Relaxed structures: Sc5Al3N8

The Al and Sc atoms of Sc5Al3N8 were arranged in different patterns on the sites that they share. All patterns used one cell of 16 atoms with 8 of these sites, and the atoms and the lattice relaxed.

Sc5Al3N8 (P-6m2), P-6m2 order with 75% unlike pairs, relaxed in r2SCAN (VASP):
{"group": "P-6m2", "cell": {"a": 3.597, "c": 17.409}, "sites": [["Al", "1a", 0, 0, 0], ["Al", "2h", "1/3", "2/3", 0.3767], ["N", "1c", "1/3", "2/3", 0], ["N", "1d", "1/3", "2/3", 0.5], ["N", "2g", 0, 0, 0.1201], ["N", "2g", 0, 0, 0.3766], ["N", "2h", "1/3", "2/3", 0.2566], ["Sc", "1b", 0, 0, 0.5], ["Sc", "2g", 0, 0, 0.2541], ["Sc", "2h", "1/3", "2/3", 0.1225]]}

Sc5Al3N8 (P-6m2), P-6m2 order with 75% unlike pairs, relaxed in PBEsol (GPAW):
{"group": "P-6m2", "cell": {"a": 3.577, "c": 17.323}, "sites": [["Al", "1a", 0, 0, 0], ["Al", "2h", "1/3", "2/3", 0.3765], ["N", "1c", "1/3", "2/3", 0], ["N", "1d", "1/3", "2/3", 0.5], ["N", "2g", 0, 0, 0.1212], ["N", "2g", 0, 0, 0.3764], ["N", "2h", "1/3", "2/3", 0.2552], ["Sc", "1b", 0, 0, 0.5], ["Sc", "2g", 0, 0, 0.2534], ["Sc", "2h", "1/3", "2/3", 0.1229]]}

Sc5Al3N8 (P3m1), relaxed in r2SCAN (VASP):
{"group": "P3m1", "cell": {"a": 3.611, "c": 17.257}, "sites": [["Al", "1b", "1/3", "2/3", 0.2305], ["Al", "1c", "2/3", "1/3", 0.1154], ["Al", "1c", "2/3", "1/3", 0.6069], ["N", "1b", "1/3", "2/3", 0.1187], ["N", "1b", "1/3", "2/3", 0.3493], ["N", "1b", "1/3", "2/3", 0.6068], ["N", "1b", "1/3", "2/3", 0.8627], ["N", "1c", "2/3", "1/3", 0.2273], ["N", "1c", "2/3", "1/3", 0.4858], ["N", "1c", "2/3", "1/3", 0.7283], ["N", "1c", "2/3", "1/3", 0.996], ["Sc", "1b", "1/3", "2/3", 0.4835], ["Sc", "1b", "1/3", "2/3", 0.7301], ["Sc", "1b", "1/3", "2/3", 0.9953], ["Sc", "1c", "2/3", "1/3", 0.3507], ["Sc", "1c", "2/3", "1/3", 0.8626]]}

Sc5Al3N8 (P3m1), relaxed in PBEsol (GPAW):
{"group": "P3m1", "cell": {"a": 3.59, "c": 17.176}, "sites": [["Al", "1b", "1/3", "2/3", 0.2312], ["Al", "1c", "2/3", "1/3", 0.1144], ["Al", "1c", "2/3", "1/3", 0.6072], ["N", "1b", "1/3", "2/3", 0.1177], ["N", "1b", "1/3", "2/3", 0.3511], ["N", "1b", "1/3", "2/3", 0.6071], ["N", "1b", "1/3", "2/3", 0.8624], ["N", "1c", "2/3", "1/3", 0.228], ["N", "1c", "2/3", "1/3", 0.4851], ["N", "1c", "2/3", "1/3", 0.7297], ["N", "1c", "2/3", "1/3", 0.994], ["Sc", "1b", "1/3", "2/3", 0.4834], ["Sc", "1b", "1/3", "2/3", 0.7308], ["Sc", "1b", "1/3", "2/3", 0.9939], ["Sc", "1c", "2/3", "1/3", 0.3518], ["Sc", "1c", "2/3", "1/3", 0.8622]]}

Sc5Al3N8 (P-6m2), P-6m2 order with 25% unlike pairs, relaxed in r2SCAN (VASP):
{"group": "P-6m2", "cell": {"a": 3.615, "c": 17.214}, "sites": [["Al", "1a", 0, 0, 0], ["Al", "2h", "1/3", "2/3", 0.1131], ["N", "1c", "1/3", "2/3", 0], ["N", "1d", "1/3", "2/3", 0.5], ["N", "2g", 0, 0, 0.1109], ["N", "2g", 0, 0, 0.3677], ["N", "2h", "1/3", "2/3", 0.2333], ["Sc", "1b", 0, 0, 0.5], ["Sc", "2g", 0, 0, 0.2344], ["Sc", "2h", "1/3", "2/3", 0.3672]]}

Sc5Al3N8 (P-6m2), P-6m2 order with 25% unlike pairs, relaxed in PBEsol (GPAW):
{"group": "P-6m2", "cell": {"a": 3.594, "c": 17.129}, "sites": [["Al", "1a", 0, 0, 0], ["Al", "2h", "1/3", "2/3", 0.1151], ["N", "1c", "1/3", "2/3", 0], ["N", "1d", "1/3", "2/3", 0.5], ["N", "2g", 0, 0, 0.1127], ["N", "2g", 0, 0, 0.3688], ["N", "2h", "1/3", "2/3", 0.2362], ["Sc", "1b", 0, 0, 0.5], ["Sc", "2g", 0, 0, 0.2366], ["Sc", "2h", "1/3", "2/3", 0.3683]]}
